Relaxed structures: V2O5

The amount of Pt in V2O5 was varied, by putting it in place of one V atom in cells of 42, 28 and 14 atoms. In each cell the atoms and the lattice relaxed.

Pt substituting for V in V2O5 (C2/c), 8.33% Pt, spin-polarized, relaxed in r2SCAN:
42
Lattice="-1.2205 -4.6311 5.1504 4.7383 2.3232 5.2013 -7.2236 2.3608 5.1368" pbc="T T T"
O -0.312 -0.526 1.288
V 0.822 1.148 3.842
O -0.906 0.576 3.89
V -2.552 1.166 3.896
O -3.417 -0.322 4.502
O 2.466 1.996 4.492
O 0.088 -2.007 5.065
O -2.538 -2.616 5.247
O -2.572 2.075 5.234
O 1.051 0.336 5.852
V 0.114 -1.083 6.398
O -1.55 -0.508 6.45
V -5.882 1.311 6.426
V -3.267 -1.076 6.503
V 2.69 1.206 6.512
O -4.12 0.347 7.042
O 1.844 -1.983 7.07
O 1.894 2.613 7.095
O -0.557 2.075 7.534
O -0.501 -2.561 7.649
O -6.483 -0.251 7.611
O -3.2 -2.027 7.839
O -3.205 2.638 7.801
O 2.766 0.264 7.86
O -5.562 -2.615 8.404
O 0.437 -0.311 8.412
O -5.605 2.061 8.368
V -6.376 -1.164 8.955
O -2.217 0.482 9.002
V -3.801 1.141 9.026
V 2.205 -1.208 9.11
Pt -0.406 1.171 9.271
O -4.783 -0.294 9.617
O -1.117 -1.979 10.22
O -1.179 2.681 10.231
O -3.796 2.082 10.358
O -6.196 -1.951 10.997
O -0.172 0.366 11.073
V -4.494 -1.011 11.627
O -2.83 -0.439 11.584
V -1.23 -1.268 11.695
O -3.374 0.576 14.209

Pt substituting for V in V2O5 (C2/c), 8.33% Pt, spin-polarized, relaxed in PBEsol:
42
Lattice="-1.2255 -4.6434 5.1247 4.7424 2.317 5.1606 -7.2072 2.3287 5.0876" pbc="T T T"
O -0.305 -0.518 1.285
V -2.562 1.141 3.841
V 0.812 1.133 3.819
O -0.904 0.562 3.856
O -3.415 -0.347 4.464
O 2.469 1.99 4.451
O 0.105 -2.035 5.044
O -2.569 -2.603 5.214
O -2.574 2.069 5.181
O 1.051 0.324 5.816
V -3.228 -1.099 6.449
V 0.143 -1.093 6.381
O -1.542 -0.526 6.417
V 2.719 1.195 6.447
V -5.855 1.286 6.389
O 1.836 -1.992 7.031
O -4.117 0.321 6.985
O 1.893 2.609 7.039
O -0.541 2.053 7.5
O -0.502 -2.593 7.597
O -6.467 -0.27 7.553
O -3.189 2.59 7.725
O -3.197 -2.064 7.782
O 2.787 0.249 7.79
O -5.554 -2.652 8.344
O 0.452 -0.361 8.346
O -5.569 2.008 8.297
V -6.397 -1.197 8.9
O -2.203 0.448 8.943
V -3.799 1.094 8.946
V 2.164 -1.216 9.028
Pt -0.398 1.139 9.199
O -4.766 -0.328 9.545
O -1.103 -2.036 10.157
O -1.163 2.643 10.151
O -3.792 2.07 10.274
O -6.176 -1.984 10.912
O -0.179 0.329 10.982
V -4.479 -1.066 11.527
O -2.812 -0.492 11.509
V -1.204 -1.285 11.622
O -3.37 0.552 14.093

Pt substituting for V in V2O5 (C2/c), 8.33% Pt, spin-polarized, relaxed in r2SCAN+D3(BJ)-ATM:
42
Lattice="-1.2262 -4.6237 5.1314 4.7251 2.3161 5.1708 -7.2152 2.3479 5.1198" pbc="T T T"
O -0.313 -0.515 1.286
V 0.809 1.142 3.82
O -0.909 0.562 3.871
V -2.555 1.157 3.881
O -3.417 -0.328 4.484
O 2.459 1.987 4.467
O 0.08 -2.005 5.032
O -2.54 -2.613 5.237
O -2.57 2.063 5.222
O 1.041 0.335 5.824
V 0.109 -1.082 6.368
O -1.554 -0.503 6.424
V -5.875 1.304 6.403
V -3.263 -1.079 6.48
V 2.686 1.202 6.48
O 1.83 -1.976 7.038
O -4.123 0.345 7.014
O 1.88 2.61 7.059
O -0.567 2.057 7.49
O -0.515 -2.568 7.605
O -6.485 -0.264 7.574
O -3.198 -2.024 7.819
O 2.758 0.265 7.829
O -3.201 2.629 7.776
O -5.598 2.04 8.337
O -5.56 -2.624 8.374
O 0.427 -0.323 8.372
V -6.382 -1.172 8.921
O -2.224 0.466 8.964
V -3.807 1.128 8.99
V 2.186 -1.213 9.068
Pt -0.418 1.159 9.225
O -4.784 -0.304 9.579
O -1.127 -1.979 10.162
O -1.191 2.67 10.175
O -3.798 2.069 10.325
O -6.196 -1.952 10.955
O -0.185 0.358 11.025
O -2.834 -0.439 11.537
V -1.238 -1.274 11.642
V -4.493 -1.017 11.582
O -3.384 0.555 14.147

Pt substituting for V in V2O5 (C2/c), 12.5% Pt, spin-polarized, relaxed in r2SCAN:
28
Lattice="6.0161 2.3029 0.0739 -1.2277 4.6591 5.1468 -1.1974 -4.6294 5.127" pbc="T T T"
O 2.301 0.324 0.742
O 5.673 1.815 1.329
V 3.989 1.244 1.375
O 3.137 2.632 1.939
O 0.748 2.057 2.473
O 4.064 0.253 2.701
O 1.652 -0.298 3.283
V 0.813 1.12 3.825
V 3.519 -1.186 3.887
O -0.892 0.546 3.855
V 3.442 3.409 3.945
O 2.511 1.994 4.484
O 0.11 -1.984 5.046
O 0.134 2.637 5.046
O 3.502 -0.262 5.235
O 3.446 4.336 5.272
O 1.082 0.345 5.873
O -1.506 -0.484 6.414
V 0.106 -1.036 6.455
V 2.734 1.207 6.488
V 0.029 3.392 6.5
O 1.94 2.618 7.07
O -0.499 2.088 7.522
O 2.843 0.273 7.827
O 0.494 -0.34 8.36
O 3.86 2.793 9.027
Pt -0.342 1.173 9.228
O 1.381 1.989 9.666

Pt substituting for V in V2O5 (C2/c), 12.5% Pt, spin-polarized, relaxed in PBEsol:
28
Lattice="6.0058 2.3123 0.0654 -1.2184 4.6418 5.1043 -1.2043 -4.6437 5.1092" pbc="T T T"
O 2.294 0.324 0.734
O 5.671 1.811 1.327
V 3.998 1.242 1.355
O 3.12 2.636 1.916
O 0.752 2.044 2.452
O 4.059 0.246 2.68
O 1.66 -0.321 3.259
O -0.899 0.546 3.828
V 0.802 1.109 3.803
V 3.488 -1.195 3.85
V 3.415 3.406 3.896
O 2.504 1.984 4.449
O 0.105 -1.998 5.026
O 0.149 2.604 5.011
O 3.475 -0.248 5.2
O 3.423 4.351 5.227
O 1.078 0.34 5.832
V 0.124 -1.038 6.438
O -1.506 -0.504 6.392
V 2.751 1.192 6.433
V 0.06 3.373 6.466
O 1.929 2.615 7.021
O -0.493 2.058 7.481
O 2.833 0.251 7.772
O 0.494 -0.378 8.308
O 3.851 2.782 8.973
Pt -0.35 1.15 9.174
O 1.375 1.964 9.599

Pt substituting for V in V2O5 (C2/c), 12.5% Pt, spin-polarized, relaxed in r2SCAN+D3(BJ)-ATM:
28
Lattice="6.0026 2.2974 0.0658 -1.2305 4.6452 5.1304 -1.2017 -4.6177 5.1121" pbc="T T T"
O 2.295 0.325 0.741
O 5.657 1.819 1.317
V 3.981 1.243 1.368
O 3.121 2.633 1.927
O 0.74 2.045 2.454
O 4.057 0.26 2.698
O 1.649 -0.304 3.272
O -0.894 0.534 3.844
V 0.808 1.118 3.809
V 3.499 -1.181 3.873
V 3.435 3.397 3.931
O 2.5 1.984 4.469
O 0.098 -1.976 5.017
O 0.126 2.633 5.013
O 3.49 -0.263 5.225
O 3.438 4.324 5.259
O 1.073 0.345 5.851
V 0.105 -1.032 6.427
O -1.511 -0.477 6.397
V 2.73 1.208 6.469
V 0.022 3.376 6.474
O 1.924 2.615 7.043
O -0.512 2.072 7.483
O 2.829 0.275 7.809
O 0.481 -0.344 8.332
O 3.837 2.778 8.992
Pt -0.357 1.164 9.194
O 1.362 1.981 9.631

Pt substituting for V in V2O5 (C2/c), 25% Pt, spin-polarized, relaxed in r2SCAN:
14
Lattice="-0.039 4.6508 0.0083 -1.1761 0.0188 5.1221 6.13 -2.3756 0.1289" pbc="T T T"
O 4.783 -0.328 0.132
O 2.352 0.323 0.768
V 4.009 1.203 1.394
O 5.763 1.8 1.38
V 1.18 3.452 1.431
O 3.224 2.58 1.985
O 0.727 2.114 2.403
O 4.121 0.214 2.718
O 1.744 -0.358 3.223
O 5.232 -1.884 3.923
V 3.649 -1.234 3.921
Pt 0.921 1.164 4.1
O 2.667 1.946 4.546
O 0.162 2.69 5.021

Pt substituting for V in V2O5 (C2/c), 25% Pt, spin-polarized, relaxed in PBEsol (doubtful):
14
Lattice="-0.0148 4.6539 -0.0027 -1.1769 0.0007 5.0703 6.0952 -2.3458 0.1269" pbc="T T T"
O 4.727 -0.275 0.129
O 2.333 0.34 0.752
V 4.036 1.22 1.362
O 5.758 1.828 1.38
V 1.227 3.468 1.435
O 3.211 2.609 1.942
O 0.749 2.079 2.365
O 4.122 0.225 2.681
O 1.739 -0.384 3.191
O 5.19 -1.856 3.894
V 3.592 -1.224 3.86
Pt 0.911 1.16 4.048
O 2.659 1.951 4.475
O 0.166 2.673 4.972

Pt substituting for V in V2O5 (C2/c), 25% Pt, spin-polarized, relaxed in r2SCAN+D3(BJ)-ATM:
14
Lattice="-0.0335 4.6385 0.0057 -1.1831 0.0145 5.1041 6.1092 -2.3623 0.1173" pbc="T T T"
O 4.769 -0.32 0.133
O 2.345 0.327 0.762
V 4.004 1.207 1.383
O 5.749 1.812 1.366
V 1.184 3.44 1.422
O 3.207 2.586 1.964
O 0.718 2.094 2.377
O 4.113 0.226 2.709
O 1.736 -0.368 3.21
O 5.203 -1.882 3.898
V 3.621 -1.227 3.9
Pt 0.908 1.156 4.077
O 2.651 1.94 4.518
O 0.149 2.684 4.988
